Relaxed structures: Hf3ZrSe8

One point defect at a time was put into Hf3ZrSe8: Hf vacancy (site 2 of 2); Zr interstitial. The perfect cell has 24 atoms. Its lattice was held, and the atoms relaxed.

Hf3ZrSe8 (C2/m), relaxed in PBE+D3(BJ) (VASP):
{"group": "C2/m", "cell": {"a": 25.108, "b": 3.724, "c": 6.437, "beta": 104.81}, "sites": [["Hf", "2a", 0, 0, 0], ["Hf", "4i", 0.25, 0.5, 0.75], ["Se", "4i", 0.0655, 0.5, 0.9013], ["Se", "4i", 0.0658, 0, 0.3967], ["Se", "4i", 0.1848, 0, 0.8515], ["Se", "4i", 0.1849, 0.5, 0.3515], ["Zr", "2d", 0, 0.5, 0.5]]}

A neutral Hf vacancy (site 2 of 2) in Hf3ZrSe8 (C2/m), 24-atom cell, spin-polarized, relaxed in PBE+D3(BJ) (VASP):
23
Lattice="-1.5895 3.7242 6.2376 1.5895 3.7242 -6.2376 -10.9683 -1.8621 -6.1071" pbc="T T T"
Se -8.895 1.866 -7.783
Se -3.096 1.881 -6.326
Se -6.294 3.724 -6.026
Se -9.688 0.004 -4.688
Se -9.664 3.719 -4.689
Hf -5.088 1.862 -4.607
Se -0.485 3.719 -4.578
Hf -5.087 5.587 -4.608
Se -3.876 0.001 -3.196
Se -3.797 3.725 -3.174
Se -7.08 1.843 -2.89
Se -7.09 5.588 -2.903
Se -10.478 1.858 -1.55
Hf -5.883 3.725 -1.492
Se -1.278 1.858 -1.417
Se -1.284 5.589 -1.413
Se -4.675 1.863 -0.075
Hf 0 3.724 -0.003
Hf -12.547 1.862 0.13
Se -7.967 3.724 0.194
Se -2.098 3.728 1.659
Zr -0.805 1.862 3.113
Zr -0.794 5.586 3.115

A neutral Zr interstitial in Hf3ZrSe8 (C2/m), 24-atom cell, relaxed in PBE+D3(BJ) (VASP):
25
Lattice="-1.5895 3.7242 6.2376 1.5895 3.7242 -6.2376 -10.9683 -1.8621 -6.1071" pbc="T T T"
Zr -10.086 3.727 -9.15
Se -8.812 1.856 -7.763
Se -3.04 1.858 -6.389
Hf -10.858 1.915 -6.109
Se -6.428 3.71 -6.051
Hf -10.859 5.538 -6.109
Se -9.674 0.001 -4.694
Se -9.612 3.729 -4.661
Hf -5.126 1.861 -4.623
Se -0.453 3.795 -4.602
Zr -2.135 1.862 -3.861
Se -3.858 -0.07 -3.151
Se -3.861 3.791 -3.15
Se -7.222 1.857 -2.958
Zr -11.727 3.725 -2.979
Se -7.163 5.585 -2.926
Hf -5.99 0.047 -1.491
Se -10.406 1.873 -1.523
Hf -5.991 3.672 -1.491
Se -1.244 5.588 -1.407
Se -1.273 1.866 -1.331
Se -4.65 1.861 -0.073
Se -8.022 3.735 0.189
Hf -6.762 1.859 1.547
Se -2.04 3.657 1.634
